Relaxed structures: HfTeS2

The amount of Cl in a sheet of HfTeS2 was varied, by putting it in place of one Te atom in cells of 32 and 16 atoms. In each cell the atoms and the in-plane lattice relaxed.

A sheet of HfTeS2, relaxed in PBEsol (VASP):
8
Lattice="5.0438 0 0 0 3.6952 0 0 0 19.6132" pbc="T T F"
Te 4.062 2.771 6.518
S 1.572 2.771 7.073
Hf 2.76 0.924 8.434
S 0.224 0.924 9.374
S 2.778 2.771 10.239
Hf 0.242 2.771 11.179
S 1.429 0.924 12.54
Te 3.983 0.924 13.095

A sheet of HfTeS2, relaxed in LDA (SIESTA):
8
Lattice="5.0473 0 0 0 3.6665 0 0 0 19.6132" pbc="T T F"
Te 4.065 2.75 6.52
S 1.57 2.75 7.104
Hf 2.765 0.917 8.443
S 0.223 0.917 9.371
S 2.78 2.75 10.242
Hf 0.239 2.75 11.17
S 1.434 0.917 12.509
Te 3.986 0.917 13.094

Cl substituting for Te in a sheet of HfTeS2, 12.5% Cl, relaxed in PBEsol (VASP):
32
Lattice="-5.1002 7.2662 0 -5.1002 -7.2662 0 0 0 19.6132" pbc="T T F"
Te -6.107 -4.538 6.502
Te -6.115 -0.908 6.503
Te -1.007 -0.911 6.502
Te -6.115 2.724 6.503
S -3.478 -4.538 7.059
S -8.578 -0.911 7.059
S -3.474 -0.91 7.05
S -3.474 2.726 7.05
Hf -7.393 -2.728 8.471
Hf -2.293 -2.721 8.471
Hf -7.399 0.908 8.473
Hf -2.29 0.908 8.461
S -4.862 0.908 9.347
S -4.871 -6.358 9.372
S -4.866 -2.706 9.393
S -4.866 4.523 9.393
S -7.401 -0.919 10.258
S -2.295 -0.903 10.269
S -7.401 2.736 10.258
S -2.295 2.719 10.269
Hf -4.872 -4.554 11.222
Hf -4.843 -0.859 11.217
Hf -4.843 2.675 11.217
Hf -4.872 6.371 11.222
Cl -6.217 0.908 12.514
S -3.676 -2.72 12.577
S -8.835 0.908 12.615
S -3.638 0.908 12.632
S -3.676 4.537 12.577
Te -6.129 -2.65 13.145
Te -1.142 0.908 13.065
Te -6.129 4.467 13.145

Cl substituting for Te in a sheet of HfTeS2, 12.5% Cl, relaxed in LDA (SIESTA):
32
Lattice="-5.0972 7.2032 0 -5.0972 -7.2032 0 0 0 19.6132" pbc="T T F"
Te -6.077 -4.5 6.508
Te -6.084 -0.9 6.509
Te -0.98 -0.902 6.508
Te -6.084 2.701 6.509
S -3.481 -4.499 7.085
S -8.578 -0.904 7.085
S -3.478 -0.901 7.078
S -3.478 2.702 7.078
Hf -7.388 -2.705 8.476
Hf -2.29 -2.697 8.476
Hf -7.393 0.9 8.478
Hf -2.287 0.9 8.469
S -4.86 0.9 9.345
S -4.869 -6.303 9.372
S -4.864 -2.686 9.388
S -4.864 4.486 9.388
S -7.399 -0.912 10.26
S -2.296 -0.895 10.275
S -7.399 2.713 10.26
S -2.296 2.695 10.275
Hf -4.872 -4.514 11.218
Hf -4.845 -0.854 11.208
Hf -4.845 2.654 11.208
Hf -4.872 6.315 11.218
S -3.667 -2.699 12.547
Cl -6.217 0.9 12.497
S -3.667 4.5 12.547
S -8.815 0.9 12.595
S -3.656 0.9 12.622
Te -6.157 -2.617 13.131
Te -1.142 0.9 13.065
Te -6.157 4.418 13.131

Cl substituting for Te in a sheet of HfTeS2, 25% Cl, relaxed in PBEsol (VASP):
16
Lattice="5.105 3.6087 0 -5.105 3.6087 0 0 0 19.6132" pbc="T T F"
Te -1.001 2.708 6.51
Te -1.001 6.313 6.51
S -3.476 2.714 7.053
S 1.629 2.699 7.053
Hf -2.294 4.511 8.49
Hf 2.808 4.511 8.47
S 0.238 0.902 9.406
S 0.24 4.511 9.378
S -2.301 2.691 10.277
S 2.804 2.722 10.277
Hf 0.255 2.722 11.253
Hf 0.255 6.3 11.253
S -3.724 4.511 12.631
Cl -1.102 4.511 12.582
S 1.468 4.511 12.648
Te -1.126 0.902 13.116

Cl substituting for Te in a sheet of HfTeS2, 25% Cl, relaxed in LDA (SIESTA):
16
Lattice="5.1019 3.5761 0 -5.1019 3.5761 0 0 0 19.6132" pbc="T T F"
Te -0.98 2.684 6.513
Te -0.98 6.256 6.513
S -3.48 2.69 7.08
S 1.622 2.674 7.08
Hf -2.291 4.47 8.498
Hf 2.807 4.47 8.475
S 0.236 0.894 9.401
S 0.237 4.47 9.376
S -2.303 2.665 10.281
S 2.798 2.699 10.281
Hf 0.25 2.696 11.245
Hf 0.25 6.244 11.245
S -3.708 4.47 12.61
Cl -1.106 4.47 12.563
S 1.449 4.47 12.636
Te -1.125 0.894 13.111
